WCo4Pt (F-43m)

WCo4Pt was built from NbCo4Pt (F-43m) by replacing Nb by W.

How was it computed?
Structure relaxed by PBEsol in our DFT code. Relaxed separately: the hybrid HSE06 (our DFT code), the machine-learned potential MACE-MPA-0 and r2SCAN (our DFT code).

Computing times, on virtual CPUs of a shared AMD EPYC server
Method | k-points | One run
PBEsol (our DFT code) | 10×10×10 | 47 s on 1 CPU
r2SCAN (our DFT code) | 10×10×10 | 42 s on 1 CPU
TM (VASP) | 10×10×10 | not given
HSE06 (our DFT code) | 8×8×8 | 62 s on 12 CPUs
MACE-MPA-0 | n/a | under 1 s on 1 CPU
PBEsol+DMFT (w2dynamics) | 16×16×16 | not given
One run is the wall time to compute the 6-atom cell from scratch, at fixed geometry with those k-points, plus any analysis of its bands, orbitals and charges, which differs between methods. DMFT's k-points and times are for primitive cells, which can have fewer atoms, and one run covers its bands and all the iterations of its loop.

HSE06 tends to make a metal's bands too wide and its moments too large, so a GGA is often nearer to measurement. The density of states is a broadened average over interpolated bands, and can be 20% or more from the value at the Fermi level itself. Bulk WCo4Pt was computed with parallel spins. At its relaxed geometry under PBEsol, one antiparallel start ends within 15 meV per magnetic atom, so the true order is left open.

Where are the atoms?
The crystal is cubic (F-43m). Its primitive cell in POSCAR format:
WCo4Pt
1.0
-2.3076 -2.3076 3.2634
0 -4.6151 0
2.3076 -2.3076 3.2634
Co W Pt
4 1 1
Direct
0.3753 0.8741 0.3753
0.3753 0.3753 0.8741
0.3753 0.3753 0.3753
0.8741 0.3753 0.3753
0 0 0
0.75 0.75 0.75

What is known of its stability?
At 0 K, PBEsol finds no imaginary vibration at the zone centre, though r2SCAN finds it unstable, with imaginary vibration at the zone centre (down to 276i cm⁻¹).

What does the calculation predict?
Property | PBEsol | HSE06 | MACE-MPA-0 | r2SCAN
Formation energy (eV/atom) | −0.060 | n/a | −0.055 | n/a
Spin moment per atom (μB) | 0.43 | 0.96 | n/a | 1.04
Volume per atom (Å³) | 11.58 | n/a | 12.08 | n/a
Bulk modulus (GPa) | 287 | n/a | 266 | n/a
Density of states at E_F (states/eV per atom) | 1.48 | 0.53 | n/a | 1.18
Shear modulus (GPa) | 137 | n/a | 111 | n/a

It has no band gap in PBEsol, and the states at the Fermi level are mainly Co d. It has none in HSE06 either. Dynamical mean-field theory (PBEsol+DMFT in w2dynamics; U = 7.3 eV and J = 0.88 eV on Co d) describes the paramagnet at 600 K. Such results depend on U and J. The paramagnet is a Fermi liquid. It has a mass enhancement of 1.6 and no large unscreened d moment.